Crystal record: SiBi3O7 (C2221)

This crystal was derived from SnBi3O7 (C2221) by replacing Sn by Si.

How was it computed?
r2SCAN: meta-GGA DFT (VASP), gave the structure
MACE-MPA-0: machine-learned potential, relaxed for itself

Computing times, on virtual CPUs of a shared Intel Xeon server
Method | k-points | One run
r2SCAN (VASP) | 5×5×4 | 2.7 min on 8 CPUs
MACE-MPA-0 | n/a | under 1 s on 1 CPU
One run is the wall time to compute the 22-atom cell from scratch, at fixed geometry with those k-points, plus any analysis of its bands, orbitals and charges, which differs between methods.

A machine-learned potential finds that this structure, once disturbed, distorts and gains at least 19 meV per atom. The density of states is a broadened average over interpolated bands, and can be 20% or more from the value at the Fermi level itself. A review of the runs doubts the density of states, as the average over energy may be far from the value at the Fermi level itself, and can even change the other way.

Where are the atoms?
data_SiBi3O7
_symmetry_space_group_name_H-M 'C2221'
_symmetry_Int_Tables_number 20
_cell_length_a 7.621
_cell_length_b 10.384
_cell_length_c 7.337
_cell_angle_alpha 90
_cell_angle_beta 90
_cell_angle_gamma 90
loop_
_atom_site_label
_atom_site_fract_x
_atom_site_fract_y
_atom_site_fract_z
O1 0 0.1384 0.75
O2 0 0.4554 0.25
O3 0 0.1414 0.25
O4 0.3409 0.1242 0.0334
O5 0.1842 0.6153 0.0284
Si1 0.4968 0 0
Bi1 0.9491 0 0
Bi2 0.2321 0.2709 0.2654

What does the calculation predict?
Formation energy (eV/atom): r2SCAN gives −1.569, MACE-MPA-0 gives −1.640
Volume per atom (Å³): r2SCAN gives 13.20, MACE-MPA-0 gives 13.82
Density of states within 0.4 eV of E_F (states/eV per atom): r2SCAN gives 0.27

It has no band gap in r2SCAN, and the states at the Fermi level are mainly O p and Bi s.

What is known of its stability?
At 0 K, MACE-MPA-0 finds it unstable, with imaginary vibration at the zone centre (down to 32i cm⁻¹).